Computed properties of LuTaP2Cl2 (R-3m)

This crystal was built from GdTaP2Cl2 (R-3m; itself made from CeO2 by substitution) by replacing Gd by Lu.

Method
Structure relaxed by PBE in a DFT program. Relaxed separately: the machine-learned potential PET-OMat-S.

Computing times, on virtual CPUs of a shared Intel Xeon (Granite Rapids) server
Method | k-points | One run
PBE | 9×9×9 | 74 s on 1 CPU
r2SCAN | 9×9×9 | 4.3 min on 1 CPU
HSEsol | 5×5×5 | 4.9 min on 1 CPU
PET-OMat-S | n/a | under 1 s on 1 CPU
One run is the wall time to compute the 6-atom cell from scratch, at fixed geometry with those k-points, plus any analysis of its bands, orbitals and charges, which differs between methods.

A machine-learned potential finds that this structure, once disturbed, distorts and gains at least 320 meV per atom. The formation energy's elemental references include orthorhombic P.

Properties
Property | Method and value
Formation energy (eV/atom) | PBE gives −0.524, PET-OMat-S gives −0.597
Volume per atom (Å³) | PBE gives 21.52, PET-OMat-S gives 21.42
Bulk modulus (GPa) | PET-OMat-S gives 56

It has no band gap in PBE.

Stability
At 0 K, PET-OMat-S finds it unstable, with imaginary vibration at the zone centre (down to 93i cm⁻¹).

Structure
data_LuTaP2Cl2
_symmetry_space_group_name_H-M 'R-3m'
_symmetry_Int_Tables_number 166
_cell_length_a 4.602
_cell_length_b 4.602
_cell_length_c 21.128
_cell_angle_alpha 90
_cell_angle_beta 90
_cell_angle_gamma 120
loop_
_atom_site_label
_atom_site_fract_x
_atom_site_fract_y
_atom_site_fract_z
P1 0 0 0.3857
Cl1 0 0 0.1526
Lu1 0 0 0
Ta1 0 0 0.5

Lu has 2 Cl at 3.22 and 6 P at 2.88 Å; Ta has 6 Cl at 2.67 and 2 P at 2.42 Å.